LaCuS3 (R-3c)

LaCuS3 was derived from LaCuO3 (R-3c) by replacing O by S.

How was it computed?
Structure relaxed by r2SCAN in the program VASP. Also run on that structure: the hybrid HSE06 (VASP). Relaxed separately: PBEsol (Quantum ESPRESSO) and the machine-learned potential MACE-MPA-0.

Computing times, on virtual CPUs of a shared AMD EPYC server
Method | k-points | One run
r2SCAN (VASP) | 7×7×7 | not given
r2SCAN (GPAW) | 7×7×7 | 14 min on 8 CPUs
PBEsol (Quantum ESPRESSO) | 7×7×7 | not given
v2-sregTM (VASP) | 7×7×7 | not given
LAK (VASP) | 7×7×7 | not given
HSE06 (VASP) | 6×6×6 | not given
MACE-MPA-0 | n/a | under 1 s on 1 CPU
PBEsol+DMFT (w2dynamics) | 6×6×6 | not given
One run is the wall time to compute the 10-atom cell from scratch, at fixed geometry with those k-points, plus any analysis of its bands, orbitals and charges, which differs between methods. HSE06 (VASP) takes its exact exchange from every second k-point along each axis. DMFT's k-points and times are for primitive cells, which can have fewer atoms, and one run covers its bands and all the iterations of its loop.

The formation energy's elemental references include the S8 molecule. HSE06 tends to make a metal's bands too wide and its moments too large, so a GGA is often nearer to measurement. The density of states is a broadened average over interpolated bands, and can be 20% or more from the value at the Fermi level itself.

Where are the atoms?
The crystal is trigonal (R-3c). Its primitive cell in POSCAR format:
LaCuS3
1.0
3.4539 1.9941 4.7444
-3.4539 1.9941 4.7444
0 -3.9882 4.7444
S Cu La
6 2 2
Direct
0.25 0.8317 0.6683
0.8317 0.6683 0.25
0.6683 0.25 0.8317
0.75 0.1683 0.3317
0.3317 0.75 0.1683
0.1683 0.3317 0.75
0 0 0
0.5 0.5 0.5
0.25 0.25 0.25
0.75 0.75 0.75

What is known of its stability?
At 0 K, MACE-MPA-0 finds no imaginary vibration in a supercell of 80 atoms.

What does the calculation predict?
Formation energy (eV/atom): r2SCAN gives −1.251, PBEsol gives −1.135, MACE-MPA-0 gives −1.050
Volume per atom (Å³): r2SCAN gives 19.61, PBEsol gives 18.77, MACE-MPA-0 gives 19.62
Bulk modulus (GPa): MACE-MPA-0 gives 91
Density of states within 0.4 eV of E_F (states/eV per atom): r2SCAN gives 0.39, HSE06 gives 0.28, PBEsol gives 0.40

It has no band gap in r2SCAN, and the states at the Fermi level are mainly S p and Cu d. It has none in HSE06 either. Dynamical mean-field theory (PBEsol+DMFT in w2dynamics; U = 9.4 eV and J = 0.98 eV on Cu d; a static U of 3 eV on S p; no 4f states) describes the paramagnet at 600 K. Such results depend on U and J, and some true Mott insulators stay metals. The paramagnet is a Fermi liquid. It has a mass enhancement of 1.0 and no large unscreened d moment.